Sc3InTi2Zn2N2 (Fmmm)

This crystal was built from Sc2TiZnN (P4/mmm) by replacing 25% of the Sc by In in an ordered pattern.

The geometry is from r2SCAN (VASP, 520 eV cutoff) under symmetry constraints. Values from PBEsol (VASP), the machine-learned potential PET-OMat-S and BEEF-vdW (VASP) follow a separate relaxation.

Computing times, on virtual CPUs of a shared Intel Xeon server
Method | k-points | One run
r2SCAN (VASP) | 7×7×7 | 4.1 min on 16 CPUs
PBEsol (VASP) | 7×7×7 | 2.7 min on 4 CPUs
BEEF-vdW (VASP) | 7×7×7 | 2.8 min on 6 CPUs
PET-OMat-S | n/a | under 1 s on 1 CPU
One run is the wall time to compute the 10-atom cell from scratch, at fixed geometry with those k-points, plus any analysis of its bands, orbitals and charges, which differs between methods.

A machine-learned potential finds that this structure, once disturbed, distorts and gains at least 43 meV per atom. BEEF-vdW is a GGA with nonlocal correlation for dispersion forces, fitted with surface chemistry in mind. The density of states is a broadened average over interpolated bands, and can be 20% or more from the value at the Fermi level itself.

The crystal is orthorhombic, Fmmm (No. 69), with a = 8.174 Å, b = 8.701 Å, c = 9.050 Å. Its sites are N 8i (0, 0, 0.238); In 4b (0, 0, 1/2); Sc 4a (0, 0, 0), 8c (0, 1/4, 1/4); Ti 8d (1/4, 0, 1/4); Zn 8e (1/4, 1/4, 0).

Property | r2SCAN | PBEsol | PET-OMat-S | BEEF-vdW
Formation energy (eV/atom) | −0.787 | −0.762 | −0.706 | −0.642
Volume per atom (Å³) | 16.09 | 15.69 | 16.39 | 16.47
Bulk modulus (GPa) | n/a | n/a | 104 | n/a
Density of states within 0.4 eV of E_F (states/eV per atom) | 0.60 | 0.64 | n/a | 0.71

It has no band gap in r2SCAN, and the states at the Fermi level are mainly Ti d and Sc d.

At 0 K, PET-OMat-S finds it unstable, with imaginary vibration at the zone centre (down to 76i cm⁻¹).